Computed properties of MnAl5 (P6322)

The starting structure is a calculated one from the Open Quantum Materials Database.

Method
Structure relaxed by PBEsol in the program Quantum ESPRESSO. Also run on that structure: the hybrid HSE06 (VASP) and the hybrid HSEsol (VASP). Relaxed separately: the machine-learned potential PET-OMat-S.

Computing times, on virtual CPUs of a shared Intel Xeon server
Method | k-points | One run
PBEsol (Quantum ESPRESSO) | 7×7×4 | 48 s on 6 CPUs
r2SCAN (VASP) | 7×7×4 | not given
OFR2 (VASP) | 7×7×4 | not given
HSE06 (VASP) | 6×6×4 | not given
HSEsol (VASP) | 6×6×4 | not given
PET-OMat-S | n/a | under 1 s on 1 CPU
One run is the wall time to compute the 12-atom cell from scratch, at fixed geometry with those k-points, plus any analysis of its bands, orbitals and charges, which differs between methods. HSE06 (VASP) takes its exact exchange from every second k-point along each axis. HSEsol (VASP) takes its exact exchange from every second k-point along each axis.

The properties listed below are for a state with no moment on Mn. The formation energy's elemental references include antiferromagnetic fcc Mn. HSE06 tends to make a metal's bands too wide and its moments too large, so a GGA is often nearer to measurement. HSEsol tends to make a metal's bands too wide and its moments too large, so a GGA is often nearer to measurement. HSEsol is HSE06's screened hybrid on PBEsol in place of PBE. The density of states is a broadened average over interpolated bands, and can be 20% or more from the value at the Fermi level itself.

Properties
Property | Method and value
Formation energy (eV/atom) | PBEsol gives −0.115, PET-OMat-S gives −0.128
Volume per atom (Å³) | PBEsol gives 14.15, PET-OMat-S gives 14.41
Bulk modulus (GPa) | PET-OMat-S gives 98
Density of states within 0.4 eV of E_F (states/eV per atom) | PBEsol gives 0.42, HSE06 gives 0.23, HSEsol gives 0.23
Shear modulus (GPa) | PET-OMat-S gives 64
Debye temperature from elasticity (K) | PET-OMat-S gives 569
Highest phonon at Γ (cm⁻¹) | PET-OMat-S gives 415

It has no band gap in PBEsol. It has none in HSE06 or HSEsol either.

Stability
At 0 K, PBEsol in the program VASP finds no imaginary vibration at the zone centre.

Structure
{"space_group": "P6322 (No. 182)", "abc_angstrom": [4.756, 4.756, 8.667], "angles": [90, 90, 120], "sites": [["Al", "2b", 0, 0, 0.25], ["Al", "2d", 0.6667, 0.3333, 0.25], ["Al", "6g", 0, 0.6532, 0], ["Mn", "2c", 0.3333, 0.6667, 0.25]]}